Relaxed structures: LiNbO3

A uniaxial stress strained LiNbO3 along [100]. Positive strain is tensile. Indices refer to the conventional cell of the ordered crystal (P21/c). The atoms and the rest of the lattice relaxed, so that the only stress is the imposed one.

LiNbO3 (P21/c), -0.75% uniaxial strain along [100], relaxed in PBEsol:
{"group": "P2_1/c", "cell": {"a": 6.153, "b": 8.208, "c": 9.43, "beta": 90.26}, "sites": [["Li", "4e", 0.2249, 0.6175, 0.2304], ["Li", "4e", 0.4815, 0.6836, 0.9814], ["Nb", "4e", 0.0017, 0.1967, 0.9984], ["Nb", "4e", 0.2622, 0.5003, 0.7426], ["O", "4e", 0.0634, 0.0118, 0.8698], ["O", "4e", 0.071, 0.1339, 0.3746], ["O", "4e", 0.1773, 0.6909, 0.866], ["O", "4e", 0.273, 0.1843, 0.1042], ["O", "4e", 0.3004, 0.6612, 0.5986], ["O", "4e", 0.4878, 0.529, 0.1593]]}

LiNbO3 (P21/c), -1.5% uniaxial strain along [100], relaxed in PBEsol:
{"group": "P2_1/c", "cell": {"a": 6.106, "b": 8.227, "c": 9.441, "beta": 90.42}, "sites": [["Li", "4e", 0.2242, 0.6189, 0.2307], ["Li", "4e", 0.4812, 0.6827, 0.9816], ["Nb", "4e", 0.0026, 0.1963, 0.9983], ["Nb", "4e", 0.2632, 0.5009, 0.7429], ["O", "4e", 0.0643, 0.0113, 0.8701], ["O", "4e", 0.0729, 0.1348, 0.3746], ["O", "4e", 0.1762, 0.6904, 0.8664], ["O", "4e", 0.2757, 0.183, 0.1045], ["O", "4e", 0.3013, 0.6619, 0.5994], ["O", "4e", 0.4852, 0.5275, 0.1584]]}

LiNbO3 (P21/c), -2.25% uniaxial strain along [100], relaxed in PBEsol:
{"group": "P2_1/c", "cell": {"a": 6.06, "b": 8.246, "c": 9.452, "beta": 90.6}, "sites": [["Li", "4e", 0.2235, 0.6203, 0.231], ["Li", "4e", 0.481, 0.6819, 0.982], ["Nb", "4e", 0.0037, 0.196, 0.9981], ["Nb", "4e", 0.2642, 0.5015, 0.7432], ["O", "4e", 0.0652, 0.0109, 0.8703], ["O", "4e", 0.0751, 0.1358, 0.3746], ["O", "4e", 0.1749, 0.69, 0.8668], ["O", "4e", 0.2785, 0.1816, 0.1049], ["O", "4e", 0.3022, 0.6626, 0.6002], ["O", "4e", 0.4824, 0.5259, 0.1575]]}

LiNbO3 (P21/c), -2.25% uniaxial strain along [100], other dimensions held, relaxed in PBEsol:
{"group": "P2_1/c", "cell": {"a": 6.06, "b": 8.188, "c": 9.42, "beta": 90.1}, "sites": [["Li", "4e", 0.2228, 0.6193, 0.2299], ["Li", "4e", 0.4814, 0.6804, 0.9807], ["Nb", "4e", 0.0027, 0.1967, 0.9984], ["Nb", "4e", 0.2657, 0.5008, 0.7418], ["O", "4e", 0.0645, 0.0117, 0.8696], ["O", "4e", 0.073, 0.1336, 0.3747], ["O", "4e", 0.1773, 0.6911, 0.865], ["O", "4e", 0.2775, 0.1841, 0.1043], ["O", "4e", 0.3037, 0.6622, 0.5979], ["O", "4e", 0.4828, 0.5265, 0.1578]]}
